Relaxed structures: Sr2InNbO6

In Sr2InNbO6, one Nb atom in 4 was replaced by Ge or Zr. All runs used one cell of 40 atoms, in which the atoms and the lattice relaxed.

Sr2InNbO6 (P21/c), relaxed in r2SCAN:
{"group": "P2_1/c", "cell": {"a": 5.734, "b": 5.769, "c": 9.932, "beta": 125.18}, "sites": [["In", "2a", 0, 0, 0], ["Nb", "2d", 0.5, 0, 0.5], ["O", "4e", 0.1909, 0.5162, 0.7605], ["O", "4e", 0.2617, 0.206, 0.5354], ["O", "4e", 0.3333, 0.7258, 0.5377], ["Sr", "4e", 0.2557, 0.5302, 0.2496]]}

Ge substituting for Nb in Sr2InNbO6 (P21/c), 1 in 4, spin-polarized, relaxed in r2SCAN:
{"group": "P-1", "cell": {"a": 8.096, "b": 8.098, "c": 9.895, "alpha": 114.05, "beta": 113.93, "gamma": 90.23}, "sites": [["Ge", "1h", 0.5, 0.5, 0.5], ["In", "1f", 0.5, 0, 0.5], ["In", "1g", 0, 0.5, 0.5], ["In", "2i", 0.2494, 0.251, 0.9985], ["Nb", "1b", 0, 0, 0.5], ["Nb", "2i", 0.2514, 0.7515, 0.0014], ["O", "2i", 0.0272, 0.8051, 0.0341], ["O", "2i", 0.0494, 0.7802, 0.5408], ["O", "2i", 0.0928, 0.6034, 0.7601], ["O", "2i", 0.1467, 0.1664, 0.7386], ["O", "2i", 0.2224, 0.0083, 0.4623], ["O", "2i", 0.2311, 0.5288, 0.036], ["O", "2i", 0.2709, 0.9762, 0.9698], ["O", "2i", 0.2813, 0.4873, 0.5296], ["O", "2i", 0.3595, 0.3526, 0.2678], ["O", "2i", 0.413, 0.8955, 0.2417], ["O", "2i", 0.458, 0.7174, 0.4714], ["O", "2i", 0.4716, 0.6951, 0.9636], ["Sr", "2i", 0.1142, 0.1423, 0.2536], ["Sr", "2i", 0.117, 0.6377, 0.2534], ["Sr", "2i", 0.3883, 0.849, 0.7463], ["Sr", "2i", 0.3931, 0.367, 0.7452]]}

Ge substituting for Nb in Sr2InNbO6 (P21/c), 1 in 4, spin-polarized, relaxed in PBEsol:
{"group": "P-1", "cell": {"a": 8.071, "b": 8.072, "c": 9.855, "alpha": 113.99, "beta": 113.91, "gamma": 90.4}, "sites": [["Ge", "1h", 0.5, 0.5, 0.5], ["In", "1f", 0.5, 0, 0.5], ["In", "1g", 0, 0.5, 0.5], ["In", "2i", 0.2494, 0.2511, 0.9981], ["Nb", "1b", 0, 0, 0.5], ["Nb", "2i", 0.2511, 0.7517, 0.0011], ["O", "2i", 0.0292, 0.8089, 0.0372], ["O", "2i", 0.0531, 0.7827, 0.5446], ["O", "2i", 0.0889, 0.6028, 0.7603], ["O", "2i", 0.1478, 0.1708, 0.7381], ["O", "2i", 0.2206, 0.0087, 0.4597], ["O", "2i", 0.2296, 0.5301, 0.0375], ["O", "2i", 0.272, 0.9749, 0.9673], ["O", "2i", 0.2817, 0.4856, 0.5321], ["O", "2i", 0.3577, 0.3482, 0.2668], ["O", "2i", 0.4165, 0.8961, 0.241], ["O", "2i", 0.4531, 0.7165, 0.4677], ["O", "2i", 0.4695, 0.6916, 0.9608], ["Sr", "2i", 0.113, 0.1437, 0.2542], ["Sr", "2i", 0.1161, 0.6402, 0.2532], ["Sr", "2i", 0.3897, 0.8469, 0.7463], ["Sr", "2i", 0.3964, 0.3656, 0.7455]]}

Zr substituting for Nb in Sr2InNbO6 (P21/c), 1 in 4, spin-polarized, relaxed in r2SCAN:
{"group": "P-1", "cell": {"a": 8.166, "b": 8.167, "c": 9.974, "alpha": 113.96, "beta": 113.95, "gamma": 90.41}, "sites": [["In", "1f", 0.5, 0, 0.5], ["In", "1g", 0, 0.5, 0.5], ["In", "2i", 0.2487, 0.2483, 0.9981], ["Nb", "1b", 0, 0, 0.5], ["Nb", "2i", 0.2494, 0.75, 0.9998], ["O", "2i", 0.033, 0.805, 0.0421], ["O", "2i", 0.0563, 0.7814, 0.5382], ["O", "2i", 0.0857, 0.6041, 0.7619], ["O", "2i", 0.1453, 0.163, 0.7391], ["O", "2i", 0.2211, 0.0189, 0.4652], ["O", "2i", 0.2329, 0.527, 0.0331], ["O", "2i", 0.2635, 0.9687, 0.9605], ["O", "2i", 0.2706, 0.4819, 0.5393], ["O", "2i", 0.3478, 0.3285, 0.2512], ["O", "2i", 0.4136, 0.8968, 0.2384], ["O", "2i", 0.4414, 0.7277, 0.4585], ["O", "2i", 0.4711, 0.6974, 0.9648], ["Sr", "2i", 0.1061, 0.1387, 0.2513], ["Sr", "2i", 0.1119, 0.6435, 0.2482], ["Sr", "2i", 0.3886, 0.8552, 0.7507], ["Sr", "2i", 0.3942, 0.3625, 0.7513], ["Zr", "1h", 0.5, 0.5, 0.5]]}

Zr substituting for Nb in Sr2InNbO6 (P21/c), 1 in 4, spin-polarized, relaxed in PBEsol:
{"group": "P-1", "cell": {"a": 8.136, "b": 8.139, "c": 9.927, "alpha": 113.88, "beta": 113.88, "gamma": 90.67}, "sites": [["In", "1f", 0.5, 0, 0.5], ["In", "1g", 0, 0.5, 0.5], ["In", "2i", 0.2487, 0.2482, 0.998], ["Nb", "1b", 0, 0, 0.5], ["Nb", "2i", 0.2495, 0.75, 0.9998], ["O", "2i", 0.0351, 0.8087, 0.0453], ["O", "2i", 0.0596, 0.7837, 0.5415], ["O", "2i", 0.082, 0.6035, 0.7623], ["O", "2i", 0.1462, 0.1672, 0.7389], ["O", "2i", 0.2198, 0.0199, 0.4632], ["O", "2i", 0.2315, 0.5283, 0.0353], ["O", "2i", 0.2647, 0.9675, 0.9583], ["O", "2i", 0.2719, 0.4809, 0.5411], ["O", "2i", 0.3474, 0.325, 0.2514], ["O", "2i", 0.4172, 0.8972, 0.2378], ["O", "2i", 0.4386, 0.7257, 0.4559], ["O", "2i", 0.469, 0.6935, 0.9616], ["Sr", "2i", 0.1038, 0.1405, 0.2521], ["Sr", "2i", 0.1109, 0.6464, 0.2485], ["Sr", "2i", 0.39, 0.8523, 0.7505], ["Sr", "2i", 0.397, 0.3609, 0.7505], ["Zr", "1h", 0.5, 0.5, 0.5]]}
